Relaxed structures: MgY2

In MgY2, one Y atom in 16 (13-fold site) was replaced by Ca, Zr or La. All runs used one cell of 24 atoms, in which the atoms and the lattice relaxed.

MgY2 (P4/mmm), relaxed in r2SCAN (VASP):
{"group": "P4/mmm", "cell": {"a": 3.73, "c": 12.832}, "sites": [["Mg", "2h", 0.5, 0.5, 0.1517], ["Y", "1a", 0, 0, 0], ["Y", "1d", 0.5, 0.5, 0.5], ["Y", "2g", 0, 0, 0.3061]]}

MgY2 (P4/mmm), relaxed in PBEsol (GPAW):
{"group": "P4/mmm", "cell": {"a": 3.658, "c": 12.572}, "sites": [["Mg", "2g", 0, 0, 0.1534], ["Y", "1b", 0, 0, 0.5], ["Y", "1c", 0.5, 0.5, 0], ["Y", "2h", 0.5, 0.5, 0.3097]]}

MgY2 (P4/mmm), relaxed in optPBE-vdW (VASP):
{"group": "P4/mmm", "cell": {"a": 3.703, "c": 12.735}, "sites": [["Mg", "2h", 0.5, 0.5, 0.1528], ["Y", "1a", 0, 0, 0], ["Y", "1d", 0.5, 0.5, 0.5], ["Y", "2g", 0, 0, 0.3086]]}

Ca substituting for Y (13-fold site) in MgY2 (P4/mmm), 1 in 16, relaxed in r2SCAN (VASP):
{"group": "I4mm", "cell": {"a": 7.481, "c": 25.751}, "sites": [["Ca", "2a", 0, 0, 0.1523], ["Mg", "8c", 0.2463, 0.2463, 0.5749], ["Mg", "8c", 0.2494, 0.2494, 0.4237], ["Y", "2a", 0, 0, 0.3467], ["Y", "2a", 0, 0, 0.4984], ["Y", "2a", 0, 0, 0.6543], ["Y", "2a", 0, 0, 0.8482], ["Y", "2a", 0, 0, 0.9993], ["Y", "4b", 0, 0.5, 0.1529], ["Y", "4b", 0, 0.5, 0.3469], ["Y", "4b", 0, 0.5, 0.4992], ["Y", "8c", 0.2463, 0.2463, 0.7521]]}

Ca substituting for Y (13-fold site) in MgY2 (P4/mmm), 1 in 16, relaxed in PBEsol (GPAW):
{"group": "I4mm", "cell": {"a": 7.344, "c": 25.184}, "sites": [["Ca", "2a", 0, 0, 0.1542], ["Mg", "8c", 0.2475, 0.2475, 0.5757], ["Mg", "8c", 0.2493, 0.2493, 0.423], ["Y", "2a", 0, 0, 0.345], ["Y", "2a", 0, 0, 0.4986], ["Y", "2a", 0, 0, 0.6553], ["Y", "2a", 0, 0, 0.8463], ["Y", "2a", 0, 0, 0.9994], ["Y", "4b", 0, 0.5, 0.1546], ["Y", "4b", 0, 0.5, 0.3452], ["Y", "4b", 0, 0.5, 0.4996], ["Y", "8c", 0.2454, 0.2454, 0.7519]]}

Ca substituting for Y (13-fold site) in MgY2 (P4/mmm), 1 in 16, relaxed in optPBE-vdW (VASP):
{"group": "I4mm", "cell": {"a": 7.433, "c": 25.511}, "sites": [["Ca", "2a", 0, 0, 0.1538], ["Mg", "8c", 0.2478, 0.2478, 0.5755], ["Mg", "8c", 0.2491, 0.2491, 0.4233], ["Y", "2a", 0, 0, 0.3453], ["Y", "2a", 0, 0, 0.4988], ["Y", "2a", 0, 0, 0.6548], ["Y", "2a", 0, 0, 0.8468], ["Y", "2a", 0, 0, 0.9994], ["Y", "4b", 0, 0.5, 0.1541], ["Y", "4b", 0, 0.5, 0.3456], ["Y", "4b", 0, 0.5, 0.4996], ["Y", "8c", 0.2456, 0.2456, 0.7518]]}

Zr substituting for Y (13-fold site) in MgY2 (P4/mmm), 1 in 16, relaxed in r2SCAN (VASP):
{"group": "I4mm", "cell": {"a": 7.369, "c": 25.823}, "sites": [["Mg", "8c", 0.2348, 0.2348, 0.0787], ["Mg", "8c", 0.2429, 0.2429, 0.424], ["Y", "2a", 0, 0, 0.3439], ["Y", "2a", 0, 0, 0.5076], ["Y", "2a", 0, 0, 0.6502], ["Y", "2a", 0, 0, 0.8476], ["Y", "2a", 0, 0, 0.9948], ["Y", "4b", 0, 0.5, 0.0005], ["Y", "4b", 0, 0.5, 0.1539], ["Y", "4b", 0, 0.5, 0.3457], ["Y", "8c", 0.2452, 0.2452, 0.2465], ["Zr", "2a", 0, 0, 0.1584]]}

Zr substituting for Y (13-fold site) in MgY2 (P4/mmm), 1 in 16, relaxed in PBEsol (GPAW):
{"group": "I4mm", "cell": {"a": 7.223, "c": 25.369}, "sites": [["Mg", "8c", 0.2352, 0.2352, 0.0795], ["Mg", "8c", 0.2421, 0.2421, 0.423], ["Y", "2a", 0, 0, 0.3417], ["Y", "2a", 0, 0, 0.5075], ["Y", "2a", 0, 0, 0.6523], ["Y", "2a", 0, 0, 0.8463], ["Y", "2a", 0, 0, 0.9943], ["Y", "4b", 0, 0.5, 0.0003], ["Y", "4b", 0, 0.5, 0.1558], ["Y", "4b", 0, 0.5, 0.3439], ["Y", "8c", 0.2456, 0.2456, 0.2469], ["Zr", "2a", 0, 0, 0.1603]]}

Zr substituting for Y (13-fold site) in MgY2 (P4/mmm), 1 in 16, relaxed in optPBE-vdW (VASP):
{"group": "I4mm", "cell": {"a": 7.309, "c": 25.738}, "sites": [["Mg", "8c", 0.2342, 0.2342, 0.0791], ["Mg", "8c", 0.2412, 0.2412, 0.4233], ["Y", "2a", 0, 0, 0.3419], ["Y", "2a", 0, 0, 0.5081], ["Y", "2a", 0, 0, 0.6516], ["Y", "2a", 0, 0, 0.8471], ["Y", "2a", 0, 0, 0.9936], ["Y", "4b", 0, 0.5, 0.0003], ["Y", "4b", 0, 0.5, 0.1553], ["Y", "4b", 0, 0.5, 0.3445], ["Y", "8c", 0.246, 0.246, 0.2469], ["Zr", "2a", 0, 0, 0.1601]]}

La substituting for Y (13-fold site) in MgY2 (P4/mmm), 1 in 16, relaxed in r2SCAN (VASP):
{"group": "I4mm", "cell": {"a": 7.486, "c": 25.596}, "sites": [["La", "2a", 0, 0, 0.1608], ["Mg", "8c", 0.2481, 0.2481, 0.4238], ["Mg", "8c", 0.2484, 0.2484, 0.075], ["Y", "2a", 0, 0, 0.3465], ["Y", "2a", 0, 0, 0.5001], ["Y", "2a", 0, 0, 0.6513], ["Y", "2a", 0, 0, 0.8471], ["Y", "2a", 0, 0, 0.9984], ["Y", "4b", 0, 0.5, 0.1523], ["Y", "4b", 0, 0.5, 0.3478], ["Y", "4b", 0, 0.5, 0.4991], ["Y", "8c", 0.2468, 0.2468, 0.7505]]}

La substituting for Y (13-fold site) in MgY2 (P4/mmm), 1 in 16, relaxed in PBEsol (GPAW):
{"group": "I4mm", "cell": {"a": 7.344, "c": 25.1}, "sites": [["La", "2a", 0, 0, 0.1608], ["Mg", "8c", 0.248, 0.248, 0.4231], ["Mg", "8c", 0.2488, 0.2488, 0.0758], ["Y", "2a", 0, 0, 0.3449], ["Y", "2a", 0, 0, 0.5003], ["Y", "2a", 0, 0, 0.6535], ["Y", "2a", 0, 0, 0.8461], ["Y", "2a", 0, 0, 0.9987], ["Y", "4b", 0, 0.5, 0.1542], ["Y", "4b", 0, 0.5, 0.346], ["Y", "4b", 0, 0.5, 0.4988], ["Y", "8c", 0.2468, 0.2468, 0.7506]]}

La substituting for Y (13-fold site) in MgY2 (P4/mmm), 1 in 16, relaxed in optPBE-vdW (VASP):
{"group": "I4mm", "cell": {"a": 7.44, "c": 25.422}, "sites": [["La", "2a", 0, 0, 0.1599], ["Mg", "8c", 0.2483, 0.2483, 0.4234], ["Mg", "8c", 0.2498, 0.2498, 0.0753], ["Y", "2a", 0, 0, 0.3454], ["Y", "2a", 0, 0, 0.4998], ["Y", "2a", 0, 0, 0.653], ["Y", "2a", 0, 0, 0.8465], ["Y", "2a", 0, 0, 0.9989], ["Y", "4b", 0, 0.5, 0.1536], ["Y", "4b", 0, 0.5, 0.3466], ["Y", "4b", 0, 0.5, 0.4989], ["Y", "8c", 0.2464, 0.2464, 0.7508]]}
